Relaxed structures: Zn31CdS20Te12

A second Cd atom was put on Zn sites at different distances from the first, in Cd-doped Zn8S5Te3. All runs used one cell of 64 atoms, in which the atoms and the lattice relaxed.

Zn31CdS20Te12 (P3m1), relaxed in HSE06:
{"group": "P3m1", "cell": {"a": 8.084, "c": 26.441}, "sites": [["Cd", "1a", 0, 0, 0.6189], ["S", "1a", 0, 0, 0.4787], ["S", "1a", 0, 0, 0.7147], ["S", "1b", "1/3", "2/3", 0.362], ["S", "1b", "1/3", "2/3", 0.594], ["S", "1b", "1/3", "2/3", 0.8258], ["S", "3d", 0.0015, 0.5007, 0.4772], ["S", "3d", 0.3329, 0.1665, 0.3626], ["S", "3d", 0.3347, 0.1674, 0.8265], ["S", "3d", 0.3501, 0.175, 0.592], ["S", "3d", 0.5, 0, 0.71], ["Te", "1a", 0, 0, 0.2328], ["Te", "1a", 0, 0, 0.9522], ["Te", "1b", "1/3", "2/3", 0.093], ["Te", "3d", 0.0004, 0.5002, 0.9527], ["Te", "3d", 0.3332, 0.1666, 0.0927], ["Te", "3d", 0.5003, 0.0005, 0.2329], ["Zn", "1a", 0, 0, 0.1334], ["Zn", "1a", 0, 0, 0.3892], ["Zn", "1a", 0, 0, 0.8513], ["Zn", "1b", "1/3", "2/3", 0.2735], ["Zn", "1b", "1/3", "2/3", 0.5046], ["Zn", "1b", "1/3", "2/3", 0.7365], ["Zn", "1b", "1/3", "2/3", 0.9936], ["Zn", "3d", 0.0003, 0.5002, 0.8522], ["Zn", "3d", 0.0008, 0.5004, 0.3882], ["Zn", "3d", 0.3329, 0.1664, 0.9932], ["Zn", "3d", 0.333, 0.1665, 0.2741], ["Zn", "3d", 0.3351, 0.1676, 0.7374], ["Zn", "3d", 0.3369, 0.1684, 0.5031], ["Zn", "3d", 0.5002, 0.0004, 0.1334], ["Zn", "3d", 0.5003, 0.0006, 0.6206]]}

Zn31CdS20Te12 (P3m1), relaxed in PBEsol:
{"group": "P3m1", "cell": {"a": 7.977, "c": 26.135}, "sites": [["Cd", "1a", 0, 0, 0.619], ["S", "1a", 0, 0, 0.4787], ["S", "1a", 0, 0, 0.7151], ["S", "1b", "1/3", "2/3", 0.3621], ["S", "1b", "1/3", "2/3", 0.5941], ["S", "1b", "1/3", "2/3", 0.8257], ["S", "3d", 0, 0.5, 0.71], ["S", "3d", 0.0016, 0.5008, 0.4773], ["S", "3d", 0.3329, 0.1665, 0.3628], ["S", "3d", 0.3349, 0.1674, 0.8264], ["S", "3d", 0.3509, 0.1755, 0.592], ["Te", "1a", 0, 0, 0.2328], ["Te", "1a", 0, 0, 0.9518], ["Te", "1b", "1/3", "2/3", 0.0929], ["Te", "3d", 0.0004, 0.5002, 0.9525], ["Te", "3d", 0.3331, 0.1666, 0.0925], ["Te", "3d", 0.5003, 0.0006, 0.2328], ["Zn", "1a", 0, 0, 0.1337], ["Zn", "1a", 0, 0, 0.3892], ["Zn", "1a", 0, 0, 0.851], ["Zn", "1b", "1/3", "2/3", 0.2738], ["Zn", "1b", "1/3", "2/3", 0.5045], ["Zn", "1b", "1/3", "2/3", 0.7364], ["Zn", "1b", "1/3", "2/3", 0.9939], ["Zn", "3d", 0.0004, 0.5002, 0.852], ["Zn", "3d", 0.0009, 0.5004, 0.3881], ["Zn", "3d", 0.3327, 0.1664, 0.9933], ["Zn", "3d", 0.333, 0.1665, 0.2745], ["Zn", "3d", 0.3356, 0.1678, 0.7372], ["Zn", "3d", 0.3367, 0.1684, 0.503], ["Zn", "3d", 0.5001, 0.0002, 0.6205], ["Zn", "3d", 0.5003, 0.0006, 0.1336]]}

Zn31CdS20Te12 (P3m1), relaxed in r2SCAN:
{"group": "P3m1", "cell": {"a": 8.039, "c": 26.298}, "sites": [["Cd", "1a", 0, 0, 0.6187], ["S", "1a", 0, 0, 0.4787], ["S", "1a", 0, 0, 0.715], ["S", "1b", "1/3", "2/3", 0.3619], ["S", "1b", "1/3", "2/3", 0.594], ["S", "1b", "1/3", "2/3", 0.8257], ["S", "3d", 0.0017, 0.5008, 0.4771], ["S", "3d", 0.3329, 0.1664, 0.3626], ["S", "3d", 0.3349, 0.1674, 0.8264], ["S", "3d", 0.3514, 0.1757, 0.5919], ["S", "3d", 0.5, 0, 0.7099], ["Te", "1a", 0, 0, 0.2328], ["Te", "1a", 0, 0, 0.9521], ["Te", "1b", "1/3", "2/3", 0.0931], ["Te", "3d", 0.0004, 0.5002, 0.9527], ["Te", "3d", 0.3332, 0.1666, 0.0927], ["Te", "3d", 0.5003, 0.0006, 0.2329], ["Zn", "1a", 0, 0, 0.1335], ["Zn", "1a", 0, 0, 0.3892], ["Zn", "1a", 0, 0, 0.8513], ["Zn", "1b", "1/3", "2/3", 0.2736], ["Zn", "1b", "1/3", "2/3", 0.5046], ["Zn", "1b", "1/3", "2/3", 0.7364], ["Zn", "1b", "1/3", "2/3", 0.9938], ["Zn", "3d", 0.0004, 0.5002, 0.8522], ["Zn", "3d", 0.0009, 0.5004, 0.3881], ["Zn", "3d", 0.3328, 0.1664, 0.9932], ["Zn", "3d", 0.3329, 0.1665, 0.2742], ["Zn", "3d", 0.3353, 0.1677, 0.7373], ["Zn", "3d", 0.3371, 0.1686, 0.503], ["Zn", "3d", 0.5003, 0.0005, 0.6206], ["Zn", "3d", 0.5003, 0.0005, 0.1335]]}

Zn15CdS10Te6 (Cm), close pair, relaxed in HSE06:
{"group": "Cm", "cell": {"a": 14.042, "b": 8.108, "c": 26.484, "beta": 90.02}, "sites": [["Cd", "2a", 0.1648, 0, 0.3798], ["Cd", "2a", 0.3342, 0, 0.4985], ["S", "2a", 0.1576, 0, 0.5233], ["S", "2a", 0.1666, 0, 0.2841], ["S", "2a", 0.167, 0.5, 0.2894], ["S", "2a", 0.1673, 0.5, 0.5229], ["S", "2a", 0.3324, 0.5, 0.6394], ["S", "2a", 0.3329, 0, 0.6371], ["S", "2a", 0.3334, 0.5, 0.1734], ["S", "2a", 0.3335, 0.5, 0.4056], ["S", "2a", 0.3343, 0, 0.1731], ["S", "2a", 0.3412, 0, 0.4029], ["S", "4b", 0.0791, 0.263, 0.4077], ["S", "4b", 0.0834, 0.2513, 0.1727], ["S", "4b", 0.0836, 0.2508, 0.6388], ["S", "4b", 0.4174, 0.251, 0.2887], ["S", "4b", 0.4203, 0.2636, 0.5248], ["Te", "2a", 0.1663, 0.5, 0.7684], ["Te", "2a", 0.1668, 0, 0.0476], ["Te", "2a", 0.1669, 0, 0.7675], ["Te", "2a", 0.167, 0.5, 0.0467], ["Te", "2a", 0.3333, 0, 0.9075], ["Te", "2a", 0.3337, 0.5, 0.9071], ["Te", "4b", 0.0832, 0.2494, 0.9074], ["Te", "4b", 0.4165, 0.249, 0.7675], ["Te", "4b", 0.4167, 0.2502, 0.047], ["Zn", "2a", 0.1644, 0, 0.6124], ["Zn", "2a", 0.1664, 0.5, 0.8676], ["Zn", "2a", 0.1665, 0.5, 0.3788], ["Zn", "2a", 0.1669, 0, 0.8669], ["Zn", "2a", 0.1669, 0.5, 0.6121], ["Zn", "2a", 0.1671, 0, 0.1483], ["Zn", "2a", 0.1671, 0.5, 0.1471], ["Zn", "2a", 0.3328, 0.5, 0.7277], ["Zn", "2a", 0.333, 0, 0.7258], ["Zn", "2a", 0.3332, 0, 0.007], ["Zn", "2a", 0.3336, 0.5, 0.2626], ["Zn", "2a", 0.3337, 0.5, 0.0064], ["Zn", "2a", 0.3337, 0.5, 0.4951], ["Zn", "2a", 0.3346, 0, 0.2623], ["Zn", "4b", 0.082, 0.2526, 0.4967], ["Zn", "4b", 0.0834, 0.2515, 0.2616], ["Zn", "4b", 0.0835, 0.2504, 0.7272], ["Zn", "4b", 0.0835, 0.2494, 0.0069], ["Zn", "4b", 0.4167, 0.2493, 0.8669], ["Zn", "4b", 0.4168, 0.2501, 0.1475], ["Zn", "4b", 0.4172, 0.2534, 0.6134], ["Zn", "4b", 0.4173, 0.2504, 0.3779]]}

Zn15CdS10Te6 (Cm), close pair, relaxed in PBEsol:
{"group": "Cm", "cell": {"a": 13.859, "b": 8.001, "c": 26.175, "beta": 90.03}, "sites": [["Cd", "2a", 0.1658, 0.5, 0.5016], ["Cd", "2a", 0.3351, 0.5, 0.6203], ["S", "2a", 0.1582, 0.5, 0.5974], ["S", "2a", 0.1656, 0.5, 0.8268], ["S", "2a", 0.1666, 0, 0.5945], ["S", "2a", 0.1666, 0, 0.8266], ["S", "2a", 0.1672, 0.5, 0.3631], ["S", "2a", 0.1677, 0, 0.3606], ["S", "2a", 0.3327, 0, 0.4772], ["S", "2a", 0.3329, 0, 0.7106], ["S", "2a", 0.3333, 0.5, 0.7163], ["S", "2a", 0.3428, 0.5, 0.4767], ["S", "4b", 0.0796, 0.2355, 0.4752], ["S", "4b", 0.0825, 0.2488, 0.7113], ["S", "4b", 0.4164, 0.2491, 0.3613], ["S", "4b", 0.4166, 0.2486, 0.8273], ["S", "4b", 0.4211, 0.2364, 0.5922], ["Te", "2a", 0.1663, 0, 0.0928], ["Te", "2a", 0.1668, 0.5, 0.0923], ["Te", "2a", 0.333, 0, 0.9531], ["Te", "2a", 0.333, 0.5, 0.2324], ["Te", "2a", 0.3331, 0.5, 0.952], ["Te", "2a", 0.3338, 0, 0.2314], ["Te", "4b", 0.0833, 0.2497, 0.9527], ["Te", "4b", 0.0836, 0.2511, 0.2324], ["Te", "4b", 0.4168, 0.2508, 0.0924], ["Zn", "2a", 0.1651, 0.5, 0.7375], ["Zn", "2a", 0.1663, 0, 0.9938], ["Zn", "2a", 0.1664, 0, 0.7374], ["Zn", "2a", 0.1667, 0, 0.5049], ["Zn", "2a", 0.1668, 0.5, 0.9931], ["Zn", "2a", 0.167, 0.5, 0.2746], ["Zn", "2a", 0.1674, 0, 0.2724], ["Zn", "2a", 0.3329, 0, 0.8528], ["Zn", "2a", 0.3329, 0.5, 0.8514], ["Zn", "2a", 0.3331, 0.5, 0.1333], ["Zn", "2a", 0.3331, 0, 0.3878], ["Zn", "2a", 0.3334, 0, 0.6212], ["Zn", "2a", 0.3337, 0, 0.1325], ["Zn", "2a", 0.3356, 0.5, 0.3875], ["Zn", "4b", 0.0827, 0.2488, 0.6221], ["Zn", "4b", 0.0829, 0.2466, 0.3864], ["Zn", "4b", 0.0832, 0.2499, 0.8524], ["Zn", "4b", 0.0834, 0.2508, 0.1333], ["Zn", "4b", 0.4165, 0.2508, 0.9932], ["Zn", "4b", 0.4165, 0.2495, 0.2731], ["Zn", "4b", 0.4166, 0.2483, 0.7382], ["Zn", "4b", 0.4179, 0.2473, 0.5033]]}

Zn15CdS10Te6 (Cm), close pair, relaxed in r2SCAN:
{"group": "Cm", "cell": {"a": 13.966, "b": 8.064, "c": 26.342, "beta": 90.03}, "sites": [["Cd", "2a", 0.1657, 0.5, 0.5013], ["Cd", "2a", 0.335, 0.5, 0.62], ["S", "2a", 0.1578, 0.5, 0.5974], ["S", "2a", 0.1655, 0.5, 0.8269], ["S", "2a", 0.1666, 0, 0.8266], ["S", "2a", 0.1666, 0, 0.5945], ["S", "2a", 0.1672, 0.5, 0.3629], ["S", "2a", 0.1677, 0, 0.3604], ["S", "2a", 0.3328, 0, 0.477], ["S", "2a", 0.333, 0, 0.7105], ["S", "2a", 0.3333, 0.5, 0.7163], ["S", "2a", 0.3428, 0.5, 0.4766], ["S", "4b", 0.0796, 0.2351, 0.475], ["S", "4b", 0.0825, 0.2488, 0.7113], ["S", "4b", 0.4164, 0.2491, 0.3611], ["S", "4b", 0.4166, 0.2486, 0.8273], ["S", "4b", 0.4213, 0.2362, 0.5921], ["Te", "2a", 0.1663, 0, 0.093], ["Te", "2a", 0.1667, 0.5, 0.0925], ["Te", "2a", 0.333, 0, 0.9533], ["Te", "2a", 0.333, 0.5, 0.2325], ["Te", "2a", 0.3331, 0.5, 0.9524], ["Te", "2a", 0.3338, 0, 0.2316], ["Te", "4b", 0.0833, 0.2497, 0.953], ["Te", "4b", 0.0835, 0.251, 0.2325], ["Te", "4b", 0.4168, 0.2506, 0.0926], ["Zn", "2a", 0.1652, 0.5, 0.7377], ["Zn", "2a", 0.1663, 0, 0.9937], ["Zn", "2a", 0.1664, 0, 0.7375], ["Zn", "2a", 0.1666, 0, 0.5049], ["Zn", "2a", 0.1668, 0.5, 0.9931], ["Zn", "2a", 0.167, 0.5, 0.2743], ["Zn", "2a", 0.1673, 0, 0.2722], ["Zn", "2a", 0.3329, 0.5, 0.8516], ["Zn", "2a", 0.3329, 0, 0.8529], ["Zn", "2a", 0.3331, 0.5, 0.1332], ["Zn", "2a", 0.3331, 0, 0.3878], ["Zn", "2a", 0.3336, 0, 0.1324], ["Zn", "2a", 0.3336, 0, 0.6212], ["Zn", "2a", 0.3357, 0.5, 0.3875], ["Zn", "4b", 0.0826, 0.2491, 0.6222], ["Zn", "4b", 0.0829, 0.2464, 0.3864], ["Zn", "4b", 0.0832, 0.2499, 0.8525], ["Zn", "4b", 0.0834, 0.2507, 0.1332], ["Zn", "4b", 0.4165, 0.2507, 0.9932], ["Zn", "4b", 0.4165, 0.2496, 0.2729], ["Zn", "4b", 0.4166, 0.2485, 0.7384], ["Zn", "4b", 0.4181, 0.2474, 0.5032]]}

Zn15CdS10Te6 (P3m1), middle pair, relaxed in HSE06:
{"group": "P3m1", "cell": {"a": 8.106, "c": 26.493}, "sites": [["Cd", "1b", "1/3", "2/3", 0.6195], ["Cd", "1c", "2/3", "1/3", 0.5036], ["S", "1b", "1/3", "2/3", 0.4785], ["S", "1b", "1/3", "2/3", 0.7153], ["S", "1c", "2/3", "1/3", 0.3621], ["S", "1c", "2/3", "1/3", 0.5994], ["S", "1c", "2/3", "1/3", 0.8262], ["S", "3d", 0.1582, 0.3164, 0.5924], ["S", "3d", 0.1662, 0.3323, 0.8273], ["S", "3d", 0.1676, 0.3353, 0.3611], ["S", "3d", 0.3185, 0.1593, 0.4751], ["S", "3d", 0.3319, 0.166, 0.7113], ["Te", "1b", "1/3", "2/3", 0.2316], ["Te", "1b", "1/3", "2/3", 0.9528], ["Te", "1c", "2/3", "1/3", 0.0928], ["Te", "3d", 0.1664, 0.3328, 0.0925], ["Te", "3d", 0.3336, 0.1668, 0.2324], ["Te", "3d", 0.3337, 0.1669, 0.953], ["Zn", "1b", "1/3", "2/3", 0.1323], ["Zn", "1b", "1/3", "2/3", 0.3889], ["Zn", "1b", "1/3", "2/3", 0.8521], ["Zn", "1c", "2/3", "1/3", 0.2735], ["Zn", "1c", "2/3", "1/3", 0.7369], ["Zn", "1c", "2/3", "1/3", 0.9935], ["Zn", "3d", 0.1644, 0.3288, 0.5033], ["Zn", "3d", 0.166, 0.3319, 0.7384], ["Zn", "3d", 0.1667, 0.3334, 0.9931], ["Zn", "3d", 0.1673, 0.3346, 0.2728], ["Zn", "3d", 0.3305, 0.1652, 0.3864], ["Zn", "3d", 0.3306, 0.1653, 0.6222], ["Zn", "3d", 0.3333, 0.1667, 0.1331], ["Zn", "3d", 0.3339, 0.167, 0.8526]]}

Zn15CdS10Te6 (P3m1), middle pair, relaxed in PBEsol:
{"group": "P3m1", "cell": {"a": 8.0, "c": 26.187}, "sites": [["Cd", "1b", "1/3", "2/3", 0.6197], ["Cd", "1c", "2/3", "1/3", 0.5037], ["S", "1b", "1/3", "2/3", 0.4786], ["S", "1b", "1/3", "2/3", 0.7157], ["S", "1c", "2/3", "1/3", 0.3622], ["S", "1c", "2/3", "1/3", 0.5998], ["S", "1c", "2/3", "1/3", 0.8261], ["S", "3d", 0.1579, 0.3158, 0.5923], ["S", "3d", 0.1661, 0.3322, 0.8273], ["S", "3d", 0.1677, 0.3354, 0.3612], ["S", "3d", 0.3177, 0.1589, 0.475], ["S", "3d", 0.3319, 0.1659, 0.7114], ["Te", "1b", "1/3", "2/3", 0.2313], ["Te", "1b", "1/3", "2/3", 0.9525], ["Te", "1c", "2/3", "1/3", 0.0927], ["Te", "3d", 0.1663, 0.3327, 0.0923], ["Te", "3d", 0.3335, 0.1668, 0.2323], ["Te", "3d", 0.3339, 0.1669, 0.9527], ["Zn", "1b", "1/3", "2/3", 0.1324], ["Zn", "1b", "1/3", "2/3", 0.3889], ["Zn", "1b", "1/3", "2/3", 0.8519], ["Zn", "1c", "2/3", "1/3", 0.2738], ["Zn", "1c", "2/3", "1/3", 0.7368], ["Zn", "1c", "2/3", "1/3", 0.9938], ["Zn", "3d", 0.1647, 0.3295, 0.5033], ["Zn", "3d", 0.1657, 0.3315, 0.7384], ["Zn", "3d", 0.1667, 0.3334, 0.9933], ["Zn", "3d", 0.1674, 0.3348, 0.273], ["Zn", "3d", 0.3306, 0.1653, 0.3863], ["Zn", "3d", 0.3306, 0.1653, 0.6221], ["Zn", "3d", 0.3333, 0.1666, 0.1333], ["Zn", "3d", 0.334, 0.167, 0.8524]]}

Zn15CdS10Te6 (P3m1), middle pair, relaxed in r2SCAN:
{"group": "P3m1", "cell": {"a": 8.062, "c": 26.354}, "sites": [["Cd", "1b", "1/3", "2/3", 0.6194], ["Cd", "1c", "2/3", "1/3", 0.5034], ["S", "1b", "1/3", "2/3", 0.4786], ["S", "1b", "1/3", "2/3", 0.7157], ["S", "1c", "2/3", "1/3", 0.3621], ["S", "1c", "2/3", "1/3", 0.5997], ["S", "1c", "2/3", "1/3", 0.8262], ["S", "3d", 0.1577, 0.3154, 0.5923], ["S", "3d", 0.1661, 0.3322, 0.8274], ["S", "3d", 0.1677, 0.3355, 0.361], ["S", "3d", 0.3172, 0.1586, 0.4748], ["S", "3d", 0.3318, 0.1659, 0.7113], ["Te", "1b", "1/3", "2/3", 0.2315], ["Te", "1b", "1/3", "2/3", 0.9528], ["Te", "1c", "2/3", "1/3", 0.0929], ["Te", "3d", 0.1664, 0.3328, 0.0925], ["Te", "3d", 0.3336, 0.1668, 0.2324], ["Te", "3d", 0.3338, 0.1669, 0.953], ["Zn", "1b", "1/3", "2/3", 0.1324], ["Zn", "1b", "1/3", "2/3", 0.3889], ["Zn", "1b", "1/3", "2/3", 0.8521], ["Zn", "1c", "2/3", "1/3", 0.2736], ["Zn", "1c", "2/3", "1/3", 0.7369], ["Zn", "1c", "2/3", "1/3", 0.9937], ["Zn", "3d", 0.1644, 0.3288, 0.5033], ["Zn", "3d", 0.1658, 0.3317, 0.7385], ["Zn", "3d", 0.1667, 0.3334, 0.9932], ["Zn", "3d", 0.1674, 0.3347, 0.2728], ["Zn", "3d", 0.3303, 0.1651, 0.3862], ["Zn", "3d", 0.3305, 0.1653, 0.6222], ["Zn", "3d", 0.3333, 0.1667, 0.1332], ["Zn", "3d", 0.3339, 0.167, 0.8526]]}

Zn15CdS10Te6 (P3m1), far pair, relaxed in HSE06:
{"group": "P3m1", "cell": {"a": 8.107, "c": 26.483}, "sites": [["Cd", "1a", 0, 0, 0.3877], ["Cd", "1a", 0, 0, 0.6189], ["S", "1a", 0, 0, 0.4839], ["S", "1a", 0, 0, 0.715], ["S", "1b", "1/3", "2/3", 0.3622], ["S", "1b", "1/3", "2/3", 0.5946], ["S", "1b", "1/3", "2/3", 0.8262], ["S", "3d", 0.0003, 0.5001, 0.7108], ["S", "3d", 0.0013, 0.5007, 0.4776], ["S", "3d", 0.3346, 0.1673, 0.8267], ["S", "3d", 0.3497, 0.1749, 0.3604], ["S", "3d", 0.3513, 0.1756, 0.5934], ["Te", "1a", 0, 0, 0.2336], ["Te", "1a", 0, 0, 0.952], ["Te", "1b", "1/3", "2/3", 0.0917], ["Te", "3d", 0.0022, 0.5011, 0.2313], ["Te", "3d", 0.332, 0.166, 0.0924], ["Te", "3d", 0.5002, 0.0004, 0.9526], ["Zn", "1a", 0, 0, 0.1339], ["Zn", "1a", 0, 0, 0.8513], ["Zn", "1b", "1/3", "2/3", 0.2737], ["Zn", "1b", "1/3", "2/3", 0.5052], ["Zn", "1b", "1/3", "2/3", 0.7371], ["Zn", "1b", "1/3", "2/3", 0.9925], ["Zn", "3d", 0.0001, 0.5, 0.8522], ["Zn", "3d", 0.0003, 0.5002, 0.132], ["Zn", "3d", 0.3323, 0.1662, 0.9929], ["Zn", "3d", 0.3347, 0.1673, 0.7377], ["Zn", "3d", 0.3378, 0.1689, 0.2722], ["Zn", "3d", 0.3387, 0.1693, 0.5047], ["Zn", "3d", 0.5002, 0.0004, 0.3884], ["Zn", "3d", 0.5002, 0.0004, 0.6216]]}

Zn15CdS10Te6 (P3m1), far pair, relaxed in PBEsol:
{"group": "P3m1", "cell": {"a": 8.001, "c": 26.176}, "sites": [["Cd", "1a", 0, 0, 0.3878], ["Cd", "1a", 0, 0, 0.6189], ["S", "1a", 0, 0, 0.4842], ["S", "1a", 0, 0, 0.7152], ["S", "1b", "1/3", "2/3", 0.3624], ["S", "1b", "1/3", "2/3", 0.5947], ["S", "1b", "1/3", "2/3", 0.8263], ["S", "3d", 0.0004, 0.5002, 0.7108], ["S", "3d", 0.0015, 0.5008, 0.4777], ["S", "3d", 0.3347, 0.1674, 0.8266], ["S", "3d", 0.3507, 0.1754, 0.3605], ["S", "3d", 0.3523, 0.1762, 0.5934], ["Te", "1a", 0, 0, 0.2337], ["Te", "1a", 0, 0, 0.9516], ["Te", "1b", "1/3", "2/3", 0.0915], ["Te", "3d", 0.0024, 0.5012, 0.2311], ["Te", "3d", 0.3317, 0.1658, 0.0922], ["Te", "3d", 0.5003, 0.0006, 0.9524], ["Zn", "1a", 0, 0, 0.1344], ["Zn", "1a", 0, 0, 0.8509], ["Zn", "1b", "1/3", "2/3", 0.2741], ["Zn", "1b", "1/3", "2/3", 0.5052], ["Zn", "1b", "1/3", "2/3", 0.7371], ["Zn", "1b", "1/3", "2/3", 0.9925], ["Zn", "3d", 0.0001, 0.5, 0.8521], ["Zn", "3d", 0.0001, 0.5001, 0.6216], ["Zn", "3d", 0.0001, 0.5001, 0.3885], ["Zn", "3d", 0.0003, 0.5002, 0.1321], ["Zn", "3d", 0.332, 0.166, 0.9931], ["Zn", "3d", 0.335, 0.1675, 0.7375], ["Zn", "3d", 0.3381, 0.1691, 0.2724], ["Zn", "3d", 0.3388, 0.1694, 0.5046]]}

Zn15CdS10Te6 (P3m1), far pair, relaxed in r2SCAN:
{"group": "P3m1", "cell": {"a": 8.064, "c": 26.341}, "sites": [["Cd", "1a", 0, 0, 0.3877], ["Cd", "1a", 0, 0, 0.6185], ["S", "1a", 0, 0, 0.4843], ["S", "1a", 0, 0, 0.7151], ["S", "1b", "1/3", "2/3", 0.3621], ["S", "1b", "1/3", "2/3", 0.5947], ["S", "1b", "1/3", "2/3", 0.8262], ["S", "3d", 0.0004, 0.5002, 0.7108], ["S", "3d", 0.0015, 0.5008, 0.4775], ["S", "3d", 0.3347, 0.1674, 0.8266], ["S", "3d", 0.3511, 0.1756, 0.3603], ["S", "3d", 0.353, 0.1765, 0.5933], ["Te", "1a", 0, 0, 0.2337], ["Te", "1a", 0, 0, 0.952], ["Te", "1b", "1/3", "2/3", 0.0917], ["Te", "3d", 0.0022, 0.5011, 0.2312], ["Te", "3d", 0.3319, 0.166, 0.0924], ["Te", "3d", 0.5002, 0.0004, 0.9527], ["Zn", "1a", 0, 0, 0.1341], ["Zn", "1a", 0, 0, 0.8512], ["Zn", "1b", "1/3", "2/3", 0.2738], ["Zn", "1b", "1/3", "2/3", 0.5052], ["Zn", "1b", "1/3", "2/3", 0.7371], ["Zn", "1b", "1/3", "2/3", 0.9925], ["Zn", "3d", 0, 0.5, 0.8522], ["Zn", "3d", 0.0004, 0.5002, 0.132], ["Zn", "3d", 0.3322, 0.1661, 0.993], ["Zn", "3d", 0.3347, 0.1673, 0.7377], ["Zn", "3d", 0.3381, 0.169, 0.2722], ["Zn", "3d", 0.3391, 0.1696, 0.5047], ["Zn", "3d", 0.5001, 0.0001, 0.3884], ["Zn", "3d", 0.5001, 0.0002, 0.6216]]}
